TiCu3Al2 (P4/mmm)

TiCu3Al2 was modelled from TiFe3Al2 (P4/mmm) by replacing Fe by Cu.

PBEsol: plane-wave DFT (our DFT code), gave the structure
HSE06: hybrid DFT (our DFT code), relaxed for itself
PET-OMat-S: machine-learned potential, relaxed for itself
r2SCAN: meta-GGA DFT (our DFT code), relaxed for itself

Computing times, on virtual CPUs of a shared Intel Xeon server
Method | k-points | One run
PBEsol (our DFT code) | 13×13×4 | 2.4 min on 1 CPU
r2SCAN (our DFT code) | 13×13×4 | 2.2 min on 1 CPU
MS1 (VASP) | 13×13×4 | not given
HSE06 (our DFT code) | 11×11×3 | 2 min on 6 CPUs
PET-OMat-S | n/a | under 1 s on 1 CPU
PBEsol+DMFT (w2dynamics) | 16×16×6 | not given
One run is the wall time to compute the 6-atom cell from scratch, at fixed geometry with those k-points, plus any analysis of its bands, orbitals and charges, which differs between methods. DMFT's k-points and times are for primitive cells, which can have fewer atoms, and one run covers its bands and all the iterations of its loop.

HSE06 tends to make a metal's bands too wide and its moments too large, so a GGA is often nearer to measurement. The density of states is a broadened average over interpolated bands, and can be 20% or more from the value at the Fermi level itself. Bulk TiCu3Al2 was computed with parallel spins. At its relaxed geometry under PBEsol, one antiparallel start ends within 15 meV per magnetic atom, so the true order is left open.

The crystal is tetragonal (P4/mmm). Its primitive cell in extended XYZ format, in Å:
6
Lattice="2.8902 0 0 0 2.8902 0 0 0 9.4811" pbc="T T T"
Al 0 0 3.173
Al 0 0 6.308
Ti 0 0 0
Cu 1.445 1.445 4.741
Cu 1.445 1.445 1.72
Cu 1.445 1.445 7.761

Formation energy (eV/atom): PBEsol gives −0.224, HSE06 gives −0.226, PET-OMat-S gives −0.217, r2SCAN gives −0.249
Spin moment per atom (μB): PBEsol gives 0.12, HSE06 gives 0.15, r2SCAN gives 0.14
Volume per atom (Å³): PBEsol gives 13.20, HSE06 gives 13.61, PET-OMat-S gives 13.60, r2SCAN gives 13.33
Bulk modulus (GPa): HSE06 gives 126, PET-OMat-S gives 125, r2SCAN gives 139
Density of states at E_F (states/eV per atom): PBEsol gives 0.41, HSE06 gives 0.26, r2SCAN gives 0.31
Shear modulus (GPa): PET-OMat-S gives 51, r2SCAN gives 72
Debye temperature from elasticity (K): PET-OMat-S gives 408, r2SCAN gives 481

It has no band gap in PBEsol. It has none in HSE06 either. The force field EAM has no result, as it relaxes the crystal to another structure. Dynamical mean-field theory (PBEsol+DMFT in w2dynamics; U = 3.7 eV and J = 0.57 eV on Ti d) describes the paramagnet at 600 K. Such results depend on U and J. The paramagnet is a metal whose quasiparticles are damped, so its mass enhancement is rough. It has a mass enhancement of 1.4 and no large unscreened d moment.

At 0 K, PBEsol finds no imaginary vibration at the zone centre.